Orthorhombic SnZn3Se2Te2 from first principles

SnZn3Se2Te2 was modelled from PbCd3Se2Te2 (Amm2; itself made from CdTe by substitution) by replacing Cd by Zn, then replacing Pb by Sn.

Structure relaxed by r2SCAN in our DFT code. Also run on that structure: the hybrid HSE06 (our DFT code). Relaxed separately: PBEsol (our DFT code) and the machine-learned potential PET-OMAD-S.

Computing times, on virtual CPUs of a shared AMD EPYC server
Method | k-points | One run
r2SCAN (our DFT code) | 6×4×4 | 71 s on 1 CPU
PBEsol (our DFT code) | 6×4×4 | 44 s on 1 CPU
LAK (VASP) | 6×4×4 | not given
DD-r2SCANH (our DFT code) | 4×2×2 | 75 s on 1 CPU
HSE06 (our DFT code) | 4×2×2 | 64 s on 1 CPU
PET-OMAD-S | n/a | under 1 s on 1 CPU
One run is the wall time to compute the 8-atom cell from scratch, at fixed geometry with those k-points, plus any analysis of its bands, orbitals and charges, which differs between methods. One run of DD-r2SCANH (our DFT code) leaves out the run for its permittivity. Semilocal runs correct the energies, forces and stresses of HSE06 (our DFT code) for a coarse k-mesh, and a single run's time leaves them out.

Spin-orbit coupling is left out of the properties listed below, though the crystal holds Te. The HSE06 k-mesh is coarse, which can put its gap about 0.05 eV off.

Orthorhombic, Amm2 (No. 38), with a = 4.178 Å, b = 9.579 Å, c = 10.983 Å
Se 4d (0, 0.297, 0.1198)
Zn 4e (1/2, 0.275, 0.2387), 2a (0, 0, 0.4857)
Te 2b (1/2, 0, 0.3386), 2b (1/2, 0, 0.8852)
Sn 2a (0, 0, 0.0735)

Zn has 2 Se at 2.44 to 2.47 and 2 Te at 2.64 to 2.85 Å; Sn has 2 Se at 2.89 and 2 Te at 2.94 Å.

Property | r2SCAN | HSE06 | PBEsol | PET-OMAD-S
Band gap (eV) | 0.79 | 1.16 | 0.40 | n/a
Formation energy (eV/atom) | −0.507 | n/a | −0.385 | −0.400
Volume per atom (Å³) | 27.47 | n/a | 26.65 | 26.66
Mean static permittivity | 16.7 | n/a | n/a | n/a
Bulk modulus (GPa) | n/a | n/a | 46 | 46
Harmonic-mean electron mass (m_e) | 0.322 | 0.325 | 0.345 | n/a
Harmonic-mean hole mass (m_e) | 0.47 | 0.47 | 0.41 | n/a
Mean electronic permittivity | 9.60 | n/a | n/a | n/a
Shear modulus (GPa) | n/a | n/a | 20 | 21

In r2SCAN the gap is indirect; the valence edge is mainly Se p, Te p and Sn s.

At 0 K, r2SCAN finds no imaginary vibration at the zone centre.